Tetragonal La2HfRh4Ge3 from first principles

The starting structure is a calculated one from the Alexandria database (agm004513545).

VASP relaxed the cell in r2SCAN, with PBE PAW potentials (Ge_d, Rh_pv, La, Hf_pv), a 500 eV cutoff, Gaussian smearing of 0.1 eV. A copy was also relaxed with PBEsol (VASP) and the machine-learned potential MACE-MPA-0.

Computing times, on virtual CPUs of a shared Intel Xeon server
Method | k-points | One run
r2SCAN (VASP) | 7×7×3 | 4.2 min on 2 CPUs
PBEsol (VASP) | 7×7×3 | 3.1 min on 2 CPUs
r2SCAN+rVV10 (VASP) | 7×7×3 | 7.1 min on 1 CPU
r2SCAN-L (VASP) | 7×7×3 | 19 min on 2 CPUs
MACE-MPA-0 | n/a | under 1 s on 1 CPU
One run is the wall time to compute the 10-atom cell from scratch, at fixed geometry with those k-points, plus any analysis of its bands, orbitals and charges, which differs between methods.

The density of states is a broadened average over interpolated bands, and can be 20% or more from the value at the Fermi level itself.

data_La2HfRh4Ge3
_symmetry_space_group_name_H-M 'P-4m2'
_symmetry_Int_Tables_number 115
_cell_length_a 4.203
_cell_length_b 4.203
_cell_length_c 10.862
_cell_angle_alpha 90
_cell_angle_beta 90
_cell_angle_gamma 90
loop_
_atom_site_label
_atom_site_fract_x
_atom_site_fract_y
_atom_site_fract_z
Ge1 0.5 0.5 0
Ge2 0.5 0 0.3775
Rh1 0.5 0.5 0.5
Rh2 0 0 0.5
Rh3 0.5 0 0.145
La1 0 0.5 0.2622
Hf1 0 0 0

Formation energy (eV/atom): r2SCAN gives −0.980, PBEsol gives −0.917, MACE-MPA-0 gives −0.920
Volume per atom (Å³): r2SCAN gives 19.18, PBEsol gives 18.73, MACE-MPA-0 gives 19.58
Bulk modulus (GPa): MACE-MPA-0 gives 115
Density of states at E_F (states/eV per atom): r2SCAN gives 0.48, PBEsol gives 0.51

It has no band gap in r2SCAN.

At 0 K, MACE-MPA-0 finds no imaginary vibration in a supercell of 40 atoms.